Relaxed structures: Ni2InSb

Films of Ni2InSb with (100) faces were cut to different thicknesses. Each has the bulk's composition, and bare surfaces. Indices refer to the conventional cell of the ordered crystal (Pmn21). The in-plane lattice was held at the bulk's, and all atoms relaxed.

Ni2InSb (Pmn21), relaxed in PBE (Quantum ESPRESSO):
{"group": "Pmn2_1", "cell": {"a": 3.816, "b": 6.154, "c": 5.796}, "sites": [["In", "2a", 0, 0.449, 0.1129], ["Ni", "2a", 0, 0.2442, 0.6667], ["Ni", "2a", 0, 0.7853, 0.8233], ["Sb", "2a", 0, 0.924, 0.3972]]}

The (100) surface of Ni2InSb (Pmn21), 3.8 Å film, relaxed in PBE (Quantum ESPRESSO):
8
Lattice="6.155 0 0 0 5.7968 0 0 0 14.9133" pbc="T T F"
Sb 0.214 0 5.808
In 3.347 2.898 6.639
Ni 1.183 1.719 7.347
Ni 1.183 4.078 7.347
Ni 4.972 1.18 7.566
Ni 4.972 4.617 7.566
In 2.808 0 8.274
Sb 5.941 2.898 9.105

The (100) surface of Ni2InSb (Pmn21), 5.7 Å film, relaxed in PBE (Quantum ESPRESSO):
12
Lattice="6.155 0 0 0 5.7968 0 0 0 16.8265" pbc="T T F"
Sb 0.448 5.264 6.314
In 3.442 3.454 6.595
Ni 4.586 0.966 6.663
Ni 1.345 1.873 6.717
In 2.725 0.484 8.413
Sb 5.716 2.319 8.413
Ni 1.395 4.018 8.413
Ni 4.974 4.847 8.413
Ni 1.345 1.873 10.109
Ni 4.586 0.966 10.163
In 3.442 3.454 10.231
Sb 0.448 5.264 10.512

The (100) surface of Ni2InSb (Pmn21), 7.7 Å film, relaxed in PBE (Quantum ESPRESSO):
16
Lattice="6.155 0 0 0 5.7968 0 0 0 18.7398" pbc="T T F"
Sb 0.534 5.434 6.339
In 3.45 3.761 6.534
Ni 4.258 0.695 6.655
Ni 1.727 1.826 6.894
Sb 5.708 2.163 8.179
Ni 1.341 3.976 8.357
Ni 5.053 4.876 8.442
In 2.769 0.455 8.765
In 3.386 3.353 9.975
Ni 1.102 1.978 10.297
Ni 4.814 1.078 10.382
Sb 0.447 5.061 10.56
Ni 4.428 4.724 11.846
Ni 1.897 3.593 12.085
In 2.705 0.863 12.205
Sb 5.621 2.536 12.401
